Computed properties of Zr3Si3N8 (C2)

Zr3Si3N8 was built from Ge3N4 (I-43d) by replacing 50% of the Ge by Si in an ordered pattern, then replacing Ge by Zr.

Quantum ESPRESSO relaxed the cell in PBEsol, with GBRV 1.5 ultrasoft PBEsol pseudopotentials, cutoffs of 45 Ry for the orbitals and 360 Ry for the density, and Gaussian smearing of 0.02 eV. That geometry also served for the hybrid HSE06@PBE (GPAW). A copy was also relaxed with the machine-learned potential MACE-MPA-0.

Computing times, on virtual CPUs of a shared server
Method | k-points | One run
PBEsol (Quantum ESPRESSO) | 6×6×6 | 2.3 min on 8 CPUs
HSE06@PBE (GPAW) | 3×3×3 | not given
MACE-MPA-0 | n/a | under 1 s on 1 CPU
One run is the wall time to compute the 14-atom cell from scratch, at fixed geometry with those k-points, plus any analysis of its bands, orbitals and charges, which differs between methods.

A machine-learned potential finds that this structure, once disturbed, distorts and gains at least 63 meV per atom.

data_Zr3Si3N8
_symmetry_space_group_name_H-M 'C2'
_symmetry_Int_Tables_number 5
_cell_length_a 9.277
_cell_length_b 7.36
_cell_length_c 6.654
_cell_angle_alpha 90
_cell_angle_beta 133.54
_cell_angle_gamma 90
loop_
_atom_site_label
_atom_site_fract_x
_atom_site_fract_y
_atom_site_fract_z
N1 0.0318 0.4668 0.8079
N2 0.2077 0.799 0.1944
N3 0.0305 0.0109 0.7436
N4 0.2371 0.2063 0.2333
Si1 0.2353 0.003 0.0916
Zr1 0 0.1993 0.5
Si2 0 0.3335 0
Zr2 0.066 0.7477 0.3185

Band gap (eV): PBEsol gives 1.52, HSE06@PBE gives 2.83
Formation energy (eV/atom): PBEsol gives −1.281, MACE-MPA-0 gives −1.126
Volume per atom (Å³): PBEsol gives 11.76, MACE-MPA-0 gives 12.17
Bulk modulus (GPa): MACE-MPA-0 gives 141
Harmonic-mean electron mass (m_e): PBEsol gives 0.649

In PBEsol the gap is nearly direct; the valence edge is mainly N p; the conduction edge is mainly Zr d.

At 0 K, MACE-MPA-0 finds no imaginary vibration at the zone centre.